Relaxed structures: CsSmS2

The amount of Se in CsSmS2 was varied, by putting it in place of one S atom in cells of 32 and 8 atoms. In each cell the atoms and the lattice relaxed.

CsSmS2 (P63/mmc), spin-polarized, relaxed in r2SCAN (our DFT code):
{"group": "P6_3/mmc", "cell": {"a": 4.226, "c": 15.95}, "sites": [["Cs", "2c", "1/3", "2/3", 0.25], ["S", "4f", "1/3", "2/3", 0.591], ["Sm", "2a", 0, 0, 0]]}

CsSmS2 (P63/mmc), spin-polarized, relaxed in TM (VASP):
{"group": "P6_3/mmc", "cell": {"a": 4.178, "c": 15.881}, "sites": [["Cs", "2c", "1/3", "2/3", 0.25], ["S", "4f", "1/3", "2/3", 0.5917], ["Sm", "2a", 0, 0, 0]]}

Se substituting for S in CsSmS2 (P63/mmc), 25% Se, spin-polarized, relaxed in PBEsol (our DFT code):
8
Lattice="4.1877 0 0 -2.0938 3.6266 0 0 0 15.8845" pbc="T T T"
Sm 0 0 0.028
S 2.094 1.209 1.456
Cs 0 2.418 3.925
S 2.094 1.209 6.425
Sm 0 0 7.828
Se 0 2.418 9.435
Cs 2.094 1.209 12.013
S 0 2.418 14.486
